Relaxed structures: Hf3S2SeTe3

Biaxial strain was applied to Hf3S2SeTe3 in the (0001) plane. Positive strain is tensile. The atoms and the rest of the lattice relaxed, so that the only stress is the imposed one.

Hf3S2SeTe3 (R3), relaxed in HSE06+D3(BJ):
{"group": "R3", "cell": {"a": 6.521, "c": 18.496}, "sites": [["Hf", "9b", 0.0003, 0.6618, 0.3421], ["S", "3a", 0, 0, 0.0799], ["S", "3a", 0, 0, 0.7467], ["Se", "3a", 0, 0, 0.4219], ["Te", "9b", 0.0034, 0.3357, 0.9084]]}

Hf3S2SeTe3 (R3), -1% biaxial strain in the (0001) plane, relaxed in r2SCAN+D3(BJ):
{"group": "R3", "cell": {"a": 6.548, "c": 19.396}, "sites": [["Hf", "9b", 0.0002, 0.6621, 0.342], ["S", "3a", 0, 0, 0.0762], ["S", "3a", 0, 0, 0.7429], ["Se", "3a", 0, 0, 0.4182], ["Te", "9b", 0.0029, 0.3356, 0.9122]]}

Hf3S2SeTe3 (R3), -1% biaxial strain in the (0001) plane, relaxed in rVV10:
{"group": "R3", "cell": {"a": 6.606, "c": 19.418}, "sites": [["Hf", "9b", 0.0002, 0.6617, 0.3424], ["S", "3a", 0, 0, 0.0774], ["S", "3a", 0, 0, 0.7442], ["Se", "3a", 0, 0, 0.4199], ["Te", "9b", 0.0033, 0.3357, 0.9104]]}

Hf3S2SeTe3 (R3), -1% biaxial strain in the (0001) plane, relaxed in HSE06+D3(BJ):
{"group": "R3", "cell": {"a": 6.456, "c": 18.578}, "sites": [["Hf", "9b", 0.0049, 0.6712, 0.9914], ["S", "3a", 0, 0, 0.2526], ["S", "3a", 0, 0, 0.9195], ["Se", "3a", 0, 0, 0.5775], ["Te", "9b", 0.0011, 0.3311, 0.7588]]}

Hf3S2SeTe3 (R3), -2% biaxial strain in the (0001) plane, relaxed in r2SCAN+D3(BJ):
{"group": "R3", "cell": {"a": 6.482, "c": 19.498}, "sites": [["Hf", "9b", 0.0002, 0.6624, 0.342], ["S", "3a", 0, 0, 0.0767], ["S", "3a", 0, 0, 0.7434], ["Se", "3a", 0, 0, 0.4187], ["Te", "9b", 0.0028, 0.3354, 0.9118]]}

Hf3S2SeTe3 (R3), -2% biaxial strain in the (0001) plane, relaxed in rVV10:
{"group": "R3", "cell": {"a": 6.539, "c": 19.525}, "sites": [["Hf", "9b", 0.0002, 0.6621, 0.3422], ["S", "3a", 0, 0, 0.0779], ["S", "3a", 0, 0, 0.7447], ["Se", "3a", 0, 0, 0.4205], ["Te", "9b", 0.0031, 0.3355, 0.9101]]}

Hf3S2SeTe3 (R3), -2% biaxial strain in the (0001) plane, relaxed in HSE06+D3(BJ):
{"group": "R3", "cell": {"a": 6.391, "c": 18.663}, "sites": [["Hf", "9b", 0.0046, 0.671, 0.9915], ["S", "3a", 0, 0, 0.2521], ["S", "3a", 0, 0, 0.9189], ["Se", "3a", 0, 0, 0.5769], ["Te", "9b", 0.0011, 0.3313, 0.7592]]}

Hf3S2SeTe3 (R3), -3% biaxial strain in the (0001) plane, relaxed in r2SCAN+D3(BJ):
{"group": "R3", "cell": {"a": 6.416, "c": 19.587}, "sites": [["Hf", "9b", 0.0002, 0.6626, 0.3419], ["S", "3a", 0, 0, 0.0772], ["S", "3a", 0, 0, 0.744], ["Se", "3a", 0, 0, 0.4193], ["Te", "9b", 0.0027, 0.3353, 0.9113]]}

Hf3S2SeTe3 (R3), -3% biaxial strain in the (0001) plane, relaxed in rVV10:
{"group": "R3", "cell": {"a": 6.472, "c": 19.63}, "sites": [["Hf", "9b", 0.0045, 0.6709, 0.9912], ["S", "3a", 0, 0, 0.2548], ["S", "3a", 0, 0, 0.9216], ["Se", "3a", 0, 0, 0.579], ["Te", "9b", 0.0009, 0.3313, 0.757]]}

Hf3S2SeTe3 (R3), -3% biaxial strain in the (0001) plane, relaxed in HSE06+D3(BJ):
{"group": "R3", "cell": {"a": 6.326, "c": 18.747}, "sites": [["Hf", "9b", 0.0004, 0.6626, 0.3418], ["S", "3a", 0, 0, 0.0817], ["S", "3a", 0, 0, 0.7485], ["Se", "3a", 0, 0, 0.4236], ["Te", "9b", 0.0031, 0.3352, 0.907]]}

Hf3S2SeTe3 (R3), -3% biaxial strain in the (0001) plane, other dimensions held, relaxed in r2SCAN+D3(BJ):
{"group": "R3", "cell": {"a": 6.416, "c": 19.3}, "sites": [["Hf", "9b", 0.0002, 0.6625, 0.342], ["S", "3a", 0, 0, 0.0783], ["S", "3a", 0, 0, 0.7451], ["Se", "3a", 0, 0, 0.4202], ["Te", "9b", 0.0029, 0.3353, 0.9102]]}

Hf3S2SeTe3 (R3), -3% biaxial strain in the (0001) plane, other dimensions held, relaxed in rVV10:
{"group": "R3", "cell": {"a": 6.472, "c": 19.298}, "sites": [["Hf", "9b", 0.0048, 0.6712, 0.9911], ["S", "3a", 0, 0, 0.2536], ["S", "3a", 0, 0, 0.9204], ["Se", "3a", 0, 0, 0.578], ["Te", "9b", 0.0012, 0.3312, 0.7583]]}

Hf3S2SeTe3 (R3), -3% biaxial strain in the (0001) plane, other dimensions held, relaxed in HSE06+D3(BJ):
{"group": "R3", "cell": {"a": 6.326, "c": 18.497}, "sites": [["Hf", "9b", 0.0004, 0.6625, 0.3419], ["S", "3a", 0, 0, 0.0826], ["S", "3a", 0, 0, 0.7495], ["Se", "3a", 0, 0, 0.4244], ["Te", "9b", 0.0033, 0.3353, 0.906]]}
